Crystal record: CdPtSe2 (P-3m1)

CdPtSe2 was modelled from MnPtTe2 (P-3m1; itself made from MnTe by substitution) by replacing Te by Se, then replacing Mn by Cd.

PBE: plane-wave DFT (VASP), gave the structure
SevenNet-0: machine-learned potential, relaxed for itself

Computing times, on virtual CPUs of a shared server
Method | k-points | One run
PBE (VASP) | 11×11×4 | 2.7 min on 2 CPUs
SevenNet-0 | n/a | under 1 s on 1 CPU
One run is the wall time to compute the 8-atom cell from scratch, at fixed geometry with those k-points, plus any analysis of its bands, orbitals and charges, which differs between methods.

An atom moved by 0.9 Å as the cell relaxed, so its bonds may not be those that it was built with. The cell's proportions changed by 60% as it relaxed. A machine-learned potential finds that this structure, once disturbed, distorts and gains at least 50 meV per atom. The density of states is a broadened average over interpolated bands, and can be 20% or more from the value at the Fermi level itself.

The crystal is trigonal (P-3m1). Its 8-atom cell in extended XYZ format, in Å:
8
Lattice="1.8697 0 3.2384 1.8697 0 -3.2384 0 17.0955 0" pbc="T T T"
Cd 0 0 0
Cd 0 8.548 0
Se 1.87 2.946 -1.079
Se 1.87 5.602 1.079
Se 1.87 11.493 -1.079
Se 1.87 14.15 1.079
Pt 0 4.274 0
Pt 0 12.822 0

Formation energy (eV/atom): PBE gives −0.206, SevenNet-0 gives −0.201
Volume per atom (Å³): PBE gives 25.88, SevenNet-0 gives 26.87
Density of states within 0.4 eV of E_F (states/eV per atom): PBE gives 0.20

It has no band gap in PBE.

At 0 K, SevenNet-0 finds almost no stiffness against one strain.